C7H7NO2Se4 (P21/c)

This crystal was modelled from C7H7NO2S4 (P21/c) by replacing S by Se.

Our DFT code relaxed the cell in r2SCAN+D3(BJ), with our DFT code's soft PAW datasets, plane waves to 500 eV, Gaussian smearing of 0.02 eV. A copy was also relaxed with the hybrid HSE06+D3 (VASP).

Computing times, on virtual CPUs of a shared AMD EPYC server
Method | k-points | One run
r2SCAN+D3(BJ) (our DFT code) | 4×5×1 | 81 s on 6 CPUs
r2SCAN+D3(BJ) (VASP) | 4×5×1 | not given
rMS-RPBEl (VASP) | 4×5×1 | not given
r2SCAN+rVV10 (VASP) | 4×5×1 | not given
HSE06+D3 (VASP) | 3×4×1 | not given
revM06 (VASP) | 2×3×1 | not given
One run is the wall time to compute the 84-atom cell from scratch, at fixed geometry with those k-points, plus any analysis of its bands, orbitals and charges, which differs between methods. Semilocal runs correct the energies, forces and stresses of HSE06+D3 (VASP) for a coarse k-mesh, and a single run's time leaves them out.

The formation energy's elemental references include diamond-cubic C. HSE06+D3 (VASP): In tests on layered crystals, this functional mostly had a layer's own lattice within 1%, but put the layers 2 to 3% too far apart. The HSE06+D3 k-mesh is coarse, which can put its gap about 0.05 eV off.

Property | Method and value
Band gap (eV) | r2SCAN+D3(BJ) gives 1.43, HSE06+D3 gives 2.23
Formation energy (eV/atom) | r2SCAN+D3(BJ) gives −0.102
Volume per atom (Å³) | r2SCAN+D3(BJ) gives 12.71, HSE06+D3 gives 13.00

In r2SCAN+D3(BJ) the gap is indirect; the valence edge is mainly Se p and C p; the conduction edge is mainly Se p and C p. revM06 typically makes a semiconductor's gap 1.3 eV too wide. The hybrid revM06 in the program VASP disagrees on the band gap, giving 3.83 eV. The machine-learned potential SevenNet-l3i5+D3(BJ) has no result, as it relaxes the parent to another structure.

At 0 K, rVV10 in our DFT code finds no imaginary vibration at the zone centre.

data_C7H7NO2Se4
_symmetry_space_group_name_H-M 'P21/c'
_symmetry_Int_Tables_number 14
_cell_length_a 6.391
_cell_length_b 4.038
_cell_length_c 41.383
_cell_angle_alpha 90
_cell_angle_beta 90.33
_cell_angle_gamma 90
loop_
_atom_site_label
_atom_site_fract_x
_atom_site_fract_y
_atom_site_fract_z
H1 0.0801 0.9886 0.2718
H2 0.7056 0.0255 0.2515
H3 0.3613 0.0206 0.4236
H4 0.8372 0.1168 0.0376
H5 0.7364 0.0734 0.0005
H6 0.3754 0.3635 0.469
H7 0.1305 0.2556 0.48
C1 0.2555 0.9089 0.1649
C2 0.3084 0.0599 0.1372
C3 0.0457 0.599 0.2145
C4 0.2422 0.6168 0.2252
C5 0.5144 0.3929 0.089
C6 0.3175 0.3755 0.0779
C7 0.2379 0.5209 0.0473
N1 0.2341 0.4505 0.4776
O1 0.0506 0.4558 0.0396
O2 0.3603 0.698 0.0308
Se1 0.5513 0.307 0.3012
Se2 0.0222 0.2636 0.3266
Se3 0.5865 0.2035 0.1285
Se4 0.1155 0.1516 0.103